Relaxed structures: CrTi2ZrN4

In CrTi2ZrN4, one Zr atom in 4 was replaced by Nb, Sn or Hf. All runs used one cell of 32 atoms, in which the atoms and the lattice relaxed.

CrTi2ZrN4 (P4/mmm), spin-polarized, relaxed in PBEsol:
{"group": "P4/mmm", "cell": {"a": 4.292, "c": 4.296}, "sites": [["Cr", "1c", 0.5, 0.5, 0], ["N", "1b", 0, 0, 0.5], ["N", "1d", 0.5, 0.5, 0.5], ["N", "2f", 0, 0.5, 0], ["Ti", "2e", 0, 0.5, 0.5], ["Zr", "1a", 0, 0, 0]]}

Nb substituting for Zr in CrTi2ZrN4 (P4/mmm), 1 in 4, spin-polarized, relaxed in PBEsol:
{"group": "I4/mmm", "cell": {"a": 8.553, "c": 8.565}, "sites": [["Cr", "8h", 0.2494, 0.2494, 0], ["N", "4d", 0, 0.5, 0.25], ["N", "4e", 0, 0, 0.2479], ["N", "8f", 0.25, 0.25, 0.25], ["N", "8i", 0, 0.2473, 0], ["N", "8j", 0, 0.2501, 0.5], ["Nb", "2a", 0, 0, 0], ["Ti", "16n", 0, 0.2478, 0.2482], ["Zr", "2b", 0, 0, 0.5], ["Zr", "4c", 0, 0.5, 0]]}

Nb substituting for Zr in CrTi2ZrN4 (P4/mmm), 1 in 4, spin-polarized, relaxed in r2SCAN:
{"group": "I4/mmm", "cell": {"a": 8.636, "c": 8.644}, "sites": [["Cr", "8h", 0.2497, 0.2497, 0], ["N", "4d", 0, 0.5, 0.25], ["N", "4e", 0, 0, 0.2484], ["N", "8f", 0.25, 0.25, 0.25], ["N", "8i", 0, 0.2476, 0], ["N", "8j", 0, 0.25, 0.5], ["Nb", "2a", 0, 0, 0], ["Ti", "16n", 0, 0.2462, 0.2476], ["Zr", "2b", 0, 0, 0.5], ["Zr", "4c", 0, 0.5, 0]]}

Sn substituting for Zr in CrTi2ZrN4 (P4/mmm), 1 in 4, spin-polarized, relaxed in PBEsol:
{"group": "I4/mmm", "cell": {"a": 8.578, "c": 8.614}, "sites": [["Cr", "8h", 0.2468, 0.2468, 0.5], ["N", "4d", 0, 0.5, 0.25], ["N", "4e", 0, 0, 0.2486], ["N", "8f", 0.25, 0.25, 0.25], ["N", "8i", 0, 0.2461, 0], ["N", "8j", 0, 0.2497, 0.5], ["Sn", "2a", 0, 0, 0], ["Ti", "16n", 0, 0.2544, 0.2568], ["Zr", "2b", 0, 0, 0.5], ["Zr", "4c", 0, 0.5, 0]]}

Sn substituting for Zr in CrTi2ZrN4 (P4/mmm), 1 in 4, spin-polarized, relaxed in r2SCAN:
{"group": "I4/mmm", "cell": {"a": 8.666, "c": 8.675}, "sites": [["Cr", "8h", 0.2494, 0.2494, 0.5], ["N", "4d", 0, 0.5, 0.25], ["N", "4e", 0, 0, 0.2477], ["N", "8f", 0.25, 0.25, 0.25], ["N", "8i", 0, 0.2458, 0], ["N", "8j", 0, 0.2495, 0.5], ["Sn", "2a", 0, 0, 0], ["Ti", "16n", 0, 0.2557, 0.2556], ["Zr", "2b", 0, 0, 0.5], ["Zr", "4c", 0, 0.5, 0]]}

Hf substituting for Zr in CrTi2ZrN4 (P4/mmm), 1 in 4, spin-polarized, relaxed in PBEsol:
{"group": "I4/mmm", "cell": {"a": 8.575, "c": 8.582}, "sites": [["Cr", "8h", 0.2498, 0.2498, 0.5], ["Hf", "2a", 0, 0, 0], ["N", "4d", 0, 0.5, 0.25], ["N", "4e", 0, 0, 0.2484], ["N", "8f", 0.25, 0.25, 0.25], ["N", "8i", 0, 0.2484, 0], ["N", "8j", 0, 0.25, 0.5], ["Ti", "16n", 0, 0.2503, 0.2504], ["Zr", "2b", 0, 0, 0.5], ["Zr", "4c", 0, 0.5, 0]]}

Hf substituting for Zr in CrTi2ZrN4 (P4/mmm), 1 in 4, spin-polarized, relaxed in r2SCAN:
{"group": "I4/mmm", "cell": {"a": 8.66, "c": 8.661}, "sites": [["Cr", "8h", 0.25, 0.25, 0.5], ["Hf", "2a", 0, 0, 0], ["N", "4d", 0, 0.5, 0.25], ["N", "4e", 0, 0, 0.2481], ["N", "8f", 0.25, 0.25, 0.25], ["N", "8i", 0, 0.2482, 0], ["N", "8j", 0, 0.25, 0.5], ["Ti", "16n", 0, 0.2506, 0.2506], ["Zr", "2b", 0, 0, 0.5], ["Zr", "4c", 0, 0.5, 0]]}
